Computed properties of Ag3Zn3Sn2 (Pm)

Ag3Zn3Sn2 was built from Pt3Zn3Sn2 (Pm; itself made from Ag3Sn by substitution) by replacing Pt by Ag.

How was it computed?
We optimised the atoms and lattice with plane-wave PBEsol in VASP, keeping the symmetry. For comparison we relaxed it with the machine-learned potential PET-OMat-S.

Computing times, on virtual CPUs of a shared server
Method | k-points | One run
PBEsol (VASP) | 6×9×7 | 2.1 min on 4 CPUs
SCAN (VASP) | 6×9×7 | 3.9 min on 16 CPUs
PET-OMat-S | n/a | under 1 s on 1 CPU
One run is the wall time to compute the 8-atom cell from scratch, at fixed geometry with those k-points, plus any analysis of its bands, orbitals and charges, which differs between methods.

The density of states is a broadened average over interpolated bands, and can be 20% or more from the value at the Fermi level itself.

Where are the atoms?
data_Ag3Zn3Sn2
_symmetry_space_group_name_H-M 'Pm'
_symmetry_Int_Tables_number 6
_cell_length_a 5.607
_cell_length_b 4.336
_cell_length_c 6.02
_cell_angle_alpha 90
_cell_angle_beta 90.88
_cell_angle_gamma 90
loop_
_atom_site_label
_atom_site_fract_x
_atom_site_fract_y
_atom_site_fract_z
Zn1 0.2561 0 0.1277
Zn2 0.7388 0 0.1463
Zn3 0.7514 0.5 0.874
Sn1 0.0033 0 0.6045
Sn2 0.4985 0.5 0.3973
Ag1 0.0004 0.5 0.2596
Ag2 0.5189 0 0.7429
Ag3 0.2326 0.5 0.8477

What does the calculation predict?
Formation energy (eV/atom): PBEsol gives 0.013, PET-OMat-S gives 0.016
Volume per atom (Å³): PBEsol gives 18.30, PET-OMat-S gives 19.52
Bulk modulus (GPa): PET-OMat-S gives 62
Density of states at E_F (states/eV per atom): PBEsol gives 0.28

It has no band gap in PBEsol.

What is known of its stability?
At 0 K, PET-OMat-S finds no imaginary vibration in a supercell of 64 atoms.